Crystal record: Ga6Al2Se5S3 (P3m1)

The starting structure is that of GaSe (P6_3mc), with 1/4 of the Ga replaced by Al and 3/8 of the Se replaced by S in one ordered arrangement.

The geometry is from HSE06+D3 (VASP, 450 eV cutoff) under symmetry constraints. Single-point runs followed with G0W0@r2SCAN (VASP).

Computing times, on virtual CPUs of a shared Intel Xeon server
Method | k-points | One run
HSE06+D3 (VASP) | 4×4×1 | not given
r2SCAN+D3(BJ) (VASP) | 8×8×1 | not given
r2SCAN (GPAW) | 8×8×1 | 7.2 min on 4 CPUs
CAM-B3LYP (VASP) | 4×4×1 | not given
G0W0@r2SCAN (VASP) | 4×4×1 | not given
evGW0@r2SCAN (VASP) | 4×4×1 | not given
One run is the wall time to compute the 16-atom cell from scratch, at fixed geometry with those k-points, plus any analysis of its bands, orbitals and charges, which differs between methods. Semilocal runs correct the energies, forces and stresses of HSE06+D3 (VASP) for a coarse k-mesh, and a single run's time leaves them out.

The G0W0@r2SCAN gap is rough, as its basis and k-mesh aren't fully converged. HSE06+D3 (VASP): In tests on layered crystals, this functional mostly had a layer's own lattice within 1%, but put the layers 2 to 3% too far apart. The HSE06+D3 k-mesh is coarse, which can put its gap about 0.05 eV off.

The crystal is trigonal (P3m1). Its primitive cell in extended XYZ format, in Å:
16
Lattice="3.6869 0 0 -1.8435 3.193 0 0 0 32.507" pbc="T T T"
Al 0 2.129 6.827
Al 0 0 31.499
S 1.843 1.064 2.526
S 0 0 10.36
S 0 0 5.861
Ga 0 0 17.385
Ga 1.843 1.064 23.185
Ga 0 0 1.496
Ga 0 2.129 9.33
Ga 1.843 1.064 25.632
Ga 0 0 14.939
Se 0 0 22.003
Se 1.843 1.064 30.344
Se 0 2.129 18.576
Se 0 0 26.823
Se 0 2.129 13.758

Band gap (eV): HSE06+D3 gives 1.89, G0W0@r2SCAN gives 2.09
Volume per atom (Å³): HSE06+D3 gives 23.92

In HSE06+D3 the gap is indirect; the valence edge is mainly Se p and S p. The self-consistent evGW0@r2SCAN in the program VASP gives a band gap of 2.10 eV. CAM-B3LYP typically makes a semiconductor's gap 2.5 eV too wide. The hybrid CAM-B3LYP in the program VASP disagrees on the band gap, giving 4.59 eV. LDA in the program GPAW disagrees on the band gap, giving 0.87 eV.

At 0 K, the machine-learned potential PET-MAD-S 1.6+D3(BJ) finds no imaginary vibration in a supercell of 64 atoms.